Relaxed structures: CoAl

Films of CoAl with (10-11) faces were cut to different thicknesses. Each has the bulk's composition, and bare surfaces. Indices refer to the conventional cell of the ordered crystal (R-3m). On the cubic axes of the simpler crystal in which Al and Co aren't told apart, (10-11) is of the type {533}. The in-plane lattice was held at the bulk's, and all atoms relaxed.

The (10-11) surface of CoAl (R-3m), 4.7 Å film, spin-polarized, relaxed in PBE (VASP):
8
Lattice="8.3137 -0.0011 0 -0.4412 2.6735 0 0 0 17.1179" pbc="T T F"
Al 5.767 2.325 6.873
Co 7.888 1.302 7.448
Al 3.283 1.915 7.458
Co 1.627 0.268 7.914
Co 6.687 2.477 9.204
Al 5.03 0.83 9.66
Co 0.425 1.443 9.67
Al 2.546 0.42 10.245

The (10-11) surface of CoAl (R-3m), 7.0 Å film, spin-polarized, relaxed in PBE (VASP):
12
Lattice="8.3137 -0.0011 0 -0.4412 2.6735 0 0 0 19.4522" pbc="T T F"
Al 5.38 2.261 6.544
Co 7.389 1.22 7.472
Al 2.964 1.862 7.793
Co 1.19 0.196 7.922
Al 5.497 0.907 9.036
Co 7.239 2.568 9.523
Co 1.074 1.55 9.929
Al 3.257 0.538 10.416
Co 7.564 1.248 11.53
Al 5.349 2.256 11.66
Co 1.365 0.225 11.98
Al 2.933 1.857 12.908

The (10-11) surface of CoAl (R-3m), 9.3 Å film, spin-polarized, relaxed in PBE (VASP):
16
Lattice="8.3137 -0.0011 0 -0.4412 2.6735 0 0 0 21.7864" pbc="T T F"
Al 5.768 2.325 6.485
Co 7.729 1.276 7.551
Al 3.24 1.908 7.594
Co 1.523 0.251 8.132
Al 5.626 0.929 8.912
Co 7.317 2.581 9.582
Co 1.127 1.559 10.107
Al 3.321 0.548 10.329
Al 5.433 2.27 11.458
Co 7.627 1.259 11.679
Co 1.437 0.237 12.204
Al 3.128 1.889 12.875
Co 7.231 2.567 13.655
Al 5.514 0.91 14.192
Co 1.025 1.542 14.235
Al 2.986 0.493 15.301
